Relaxed structures: SrAg4Sb2

A uniaxial stress strained SrAg4Sb2 along [11-20]. Positive strain is tensile. The atoms and the rest of the lattice relaxed, so that the only stress is the imposed one.

SrAg4Sb2 (R-3m), relaxed in rVV10 (VASP):
{"group": "R-3m", "cell": {"a": 4.824, "c": 25.336}, "sites": [["Ag", "6c", 0, 0, 0.1431], ["Ag", "6c", 0, 0, 0.4358], ["Sb", "6c", 0, 0, 0.2569], ["Sr", "3a", 0, 0, 0]]}

SrAg4Sb2 (R-3m), +1% uniaxial strain along [11-20], relaxed in r2SCAN (our DFT code):
{"group": "C2/m", "cell": {"a": 8.172, "b": 4.797, "c": 8.939, "beta": 109.39}, "sites": [["Ag", "4i", 0.059, 0.5, 0.6918], ["Ag", "4i", 0.147, 0, 0.4284], ["Sb", "4i", 0.2488, 0, 0.7639], ["Sr", "2a", 0, 0, 0]]}

SrAg4Sb2 (R-3m), +1% uniaxial strain along [11-20], relaxed in PBEsol (our DFT code):
{"group": "C2/m", "cell": {"a": 8.051, "b": 4.729, "c": 8.779, "beta": 109.63}, "sites": [["Ag", "4i", 0.0575, 0.5, 0.6893], ["Ag", "4i", 0.1472, 0, 0.4276], ["Sb", "4i", 0.2491, 0, 0.7662], ["Sr", "2a", 0, 0, 0]]}

SrAg4Sb2 (R-3m), +1% uniaxial strain along [11-20], relaxed in HSE06 (our DFT code):
{"group": "C2/m", "cell": {"a": 8.22, "b": 4.819, "c": 8.906, "beta": 108.74}, "sites": [["Ag", "4i", 0.0661, 0.5, 0.7025], ["Ag", "4i", 0.1432, 0, 0.426], ["Sb", "4i", 0.2483, 0.5, 0.2372], ["Sr", "2a", 0, 0, 0]]}

SrAg4Sb2 (R-3m), +2% uniaxial strain along [11-20], relaxed in r2SCAN (our DFT code):
{"group": "C2/m", "cell": {"a": 8.135, "b": 4.845, "c": 8.968, "beta": 110.27}, "sites": [["Ag", "4i", 0.0559, 0.5, 0.6908], ["Ag", "4i", 0.1497, 0, 0.4281], ["Sb", "4i", 0.2454, 0, 0.7638], ["Sr", "2a", 0, 0, 0]]}

SrAg4Sb2 (R-3m), +2% uniaxial strain along [11-20], relaxed in PBEsol (our DFT code):
{"group": "C2/m", "cell": {"a": 8.016, "b": 4.776, "c": 8.81, "beta": 110.61}, "sites": [["Ag", "4i", 0.0539, 0.5, 0.6884], ["Ag", "4i", 0.1502, 0, 0.4271], ["Sb", "4i", 0.2454, 0, 0.7659], ["Sr", "2a", 0, 0, 0]]}

SrAg4Sb2 (R-3m), +2% uniaxial strain along [11-20], relaxed in HSE06 (our DFT code):
{"group": "C2/m", "cell": {"a": 8.184, "b": 4.866, "c": 8.923, "beta": 109.34}, "sites": [["Ag", "4i", 0.0648, 0.5, 0.7021], ["Ag", "4i", 0.144, 0, 0.4259], ["Sb", "4i", 0.2494, 0, 0.7628], ["Sr", "2a", 0, 0, 0]]}

SrAg4Sb2 (R-3m), +3% uniaxial strain along [11-20], relaxed in r2SCAN (our DFT code):
{"group": "C2/m", "cell": {"a": 8.102, "b": 4.892, "c": 8.981, "beta": 110.81}, "sites": [["Ag", "4i", 0.0543, 0.5, 0.69], ["Ag", "4i", 0.1511, 0, 0.4281], ["Sb", "4i", 0.2435, 0, 0.7637], ["Sr", "2a", 0, 0, 0]]}

SrAg4Sb2 (R-3m), +3% uniaxial strain along [11-20], relaxed in PBEsol (our DFT code):
{"group": "C2/m", "cell": {"a": 7.981, "b": 4.823, "c": 8.83, "beta": 111.28}, "sites": [["Ag", "4i", 0.052, 0.5, 0.6876], ["Ag", "4i", 0.1518, 0, 0.4269], ["Sb", "4i", 0.2433, 0, 0.7657], ["Sr", "2a", 0, 0, 0]]}

SrAg4Sb2 (R-3m), +3% uniaxial strain along [11-20], relaxed in rVV10 (VASP):
{"group": "C2/m", "cell": {"a": 8.222, "b": 4.968, "c": 9.014, "beta": 111.43}, "sites": [["Ag", "4i", 0.054, 0.5, 0.6903], ["Ag", "4i", 0.1513, 0, 0.4283], ["Sb", "4i", 0.2455, 0, 0.7705], ["Sr", "2a", 0, 0, 0]]}

SrAg4Sb2 (R-3m), +3% uniaxial strain along [11-20], relaxed in HSE06 (our DFT code):
{"group": "C2/m", "cell": {"a": 8.151, "b": 4.914, "c": 8.934, "beta": 109.82}, "sites": [["Ag", "4i", 0.0637, 0.5, 0.7014], ["Ag", "4i", 0.1448, 0, 0.426], ["Sb", "4i", 0.2477, 0, 0.7628], ["Sr", "2a", 0, 0, 0]]}

SrAg4Sb2 (R-3m), +3% uniaxial strain along [11-20], other dimensions held, relaxed in r2SCAN (our DFT code):
{"group": "C2/m", "cell": {"a": 8.227, "b": 4.892, "c": 8.879, "beta": 107.99}, "sites": [["Ag", "4i", 0.0658, 0.5, 0.693], ["Ag", "4i", 0.1409, 0, 0.4271], ["Sb", "4i", 0.247, 0.5, 0.2378], ["Sr", "2a", 0, 0, 0]]}

SrAg4Sb2 (R-3m), +3% uniaxial strain along [11-20], other dimensions held, relaxed in PBEsol (our DFT code):
{"group": "C2/m", "cell": {"a": 8.11, "b": 4.823, "c": 8.711, "beta": 108.08}, "sites": [["Ag", "4i", 0.0638, 0.5, 0.6895], ["Ag", "4i", 0.1409, 0, 0.4257], ["Sb", "4i", 0.2468, 0.5, 0.2362], ["Sr", "2a", 0, 0, 0]]}

SrAg4Sb2 (R-3m), +3% uniaxial strain along [11-20], other dimensions held, relaxed in HSE06 (our DFT code):
{"group": "C2/m", "cell": {"a": 8.263, "b": 4.914, "c": 8.883, "beta": 108.06}, "sites": [["Ag", "4i", 0.0691, 0.5, 0.7036], ["Ag", "4i", 0.1405, 0, 0.4252], ["Sb", "4i", 0.2477, 0.5, 0.2388], ["Sr", "2a", 0, 0, 0]]}
